Relaxed structures: Ge3Si

One point defect at a time was put into Ge3Si: Ge vacancy (site 3 of 5); Si-on-Ge antisite (site 5 of 5). The perfect cell has 24 atoms. Its lattice was held, and the atoms relaxed.

Ge3Si (C2), relaxed in r2SCAN:
{"group": "C2", "cell": {"a": 8.328, "b": 8.291, "c": 7.02, "beta": 90.44}, "sites": [["Ge", "2b", 0, 0.5828, 0.5], ["Ge", "4c", 0.0816, 0.0059, 0.7498], ["Ge", "4c", 0.101, 0.7708, 0.2538], ["Ge", "4c", 0.227, 0.5994, 0.0009], ["Ge", "4c", 0.2281, 0.3934, 0.4887], ["Si", "2a", 0, 0.4135, 0], ["Si", "4c", 0.1029, 0.2323, 0.2352]]}

Ge3Si (C2), relaxed in PBEsol:
{"group": "C2", "cell": {"a": 8.296, "b": 8.252, "c": 6.898, "beta": 90.41}, "sites": [["Ge", "2b", 0, 0.5872, 0.5], ["Ge", "4c", 0.0864, 0.0071, 0.7481], ["Ge", "4c", 0.0973, 0.7707, 0.2399], ["Ge", "4c", 0.2276, 0.5957, 0.9882], ["Ge", "4c", 0.2279, 0.3947, 0.5017], ["Si", "2a", 0, 0.41, 0], ["Si", "4c", 0.1004, 0.2332, 0.2461]]}

A neutral Ge vacancy (site 3 of 5) in Ge3Si (C2), 24-atom cell, relaxed in r2SCAN:
23
Lattice="0 8.2908 0 -8.3284 0 0.0321 4.1371 -4.1454 7.0037" pbc="T T T"
Ge -0.719 0.04 1.705
Si 0.919 1.822 1.693
Ge -4.81 4.238 1.694
Ge 0.706 6.328 1.712
Ge -3.283 2.296 1.771
Si -4.004 6.479 2.087
Ge 1.964 3.247 3.385
Ge -5.974 -0.952 3.464
Ge -2.271 -0.786 3.452
Ge -0.002 4.792 3.478
Ge -4.15 0.849 3.613
Ge -1.898 3.258 3.595
Ge -0.811 -1.837 5.169
Ge -3.594 4.081 5.216
Si -5.072 -2.27 5.32
Si -0.797 1.901 5.351
Ge 3.09 2.176 5.408
Ge 0.89 0.056 5.574
Si -3.662 -1.078 6.808
Ge -1.974 -3.321 6.878
Ge 1.839 -3.298 6.999
Ge -2.296 0.884 6.97
Si -0.052 3.464 6.999

A neutral Ge vacancy (site 3 of 5) in Ge3Si (C2), 24-atom cell, relaxed in PBEsol:
23
Lattice="0 8.2516 0 -8.2958 0 0.0294 4.1226 -4.1258 6.8831" pbc="T T T"
Ge 0.661 6.31 1.611
Ge -0.753 0.082 1.689
Si 0.908 1.84 1.722
Ge -3.319 2.255 1.671
Ge -4.814 4.231 1.662
Si -3.989 6.461 2.086
Ge -6.024 -0.884 3.356
Ge -1.872 3.224 3.447
Ge 1.979 3.245 3.418
Ge 0.008 4.797 3.432
Ge -2.264 -0.766 3.471
Ge -4.161 0.874 3.591
Si -5.026 -2.26 5.126
Ge -3.557 4.035 5.098
Ge -0.794 -1.835 5.179
Si -0.738 1.868 5.166
Ge 0.948 0.036 5.548
Ge 3.084 2.156 5.478
Si -3.616 -1.099 6.64
Ge -1.977 -3.361 6.835
Ge 1.836 -3.3 6.784
Ge -2.282 0.893 6.767
Si -0.035 3.411 6.847

A neutral Si-on-Ge antisite (site 5 of 5) in Ge3Si (C2), 24-atom cell, relaxed in r2SCAN:
24
Lattice="0 8.2908 0 -8.3284 0 0.0321 4.1371 -4.1454 7.0037" pbc="T T T"
Ge -2.273 0.827 0.02
Si -0.002 3.426 0.007
Ge -6.435 4.97 0.038
Si -4.166 7.583 0.02
Si 0.845 1.92 1.652
Si -3.305 6.087 1.676
Ge -0.7 0.041 1.774
Ge -3.33 2.244 1.799
Ge -4.846 4.201 1.786
Ge 0.837 6.392 1.783
Si -2.272 -0.885 3.399
Ge 1.887 3.255 3.426
Ge -4.136 0.656 3.531
Ge -0.013 4.833 3.511
Ge -6.072 -0.881 3.617
Ge -1.912 3.261 3.598
Ge -0.912 -1.874 5.198
Ge -5.016 2.228 5.25
Ge 0.652 0.047 5.261
Ge -3.507 4.189 5.279
Si -5.042 -2.222 5.391
Si -0.876 1.931 5.378
Ge -1.919 -3.307 7.01
Ge 2.243 0.824 7.006

A neutral Si-on-Ge antisite (site 5 of 5) in Ge3Si (C2), 24-atom cell, relaxed in PBEsol:
24
Lattice="0 8.2516 0 -8.2958 0 0.0294 4.1226 -4.1258 6.8831" pbc="T T T"
Si -0.001 3.382 0.007
Si -4.149 7.52 0.018
Ge -6.033 0.807 0.091
Ge -1.892 4.913 0.089
Si 0.821 1.918 1.7
Ge -3.35 2.23 1.675
Si -3.314 6.064 1.719
Ge 0.807 6.361 1.659
Ge -0.732 0.049 1.753
Ge -4.866 4.19 1.766
Si -2.264 -0.873 3.418
Ge -1.902 3.256 3.446
Ge -6.044 -0.862 3.464
Ge -4.114 0.688 3.474
Ge 1.877 3.252 3.458
Ge -0.013 4.846 3.451
Si -4.999 -2.203 5.221
Ge -0.889 -1.861 5.196
Ge 0.689 0.052 5.16
Si -0.849 1.929 5.209
Ge -3.453 4.178 5.176
Ge -4.966 2.216 5.252
Ge 1.865 -3.332 6.817
Ge -2.282 0.79 6.831
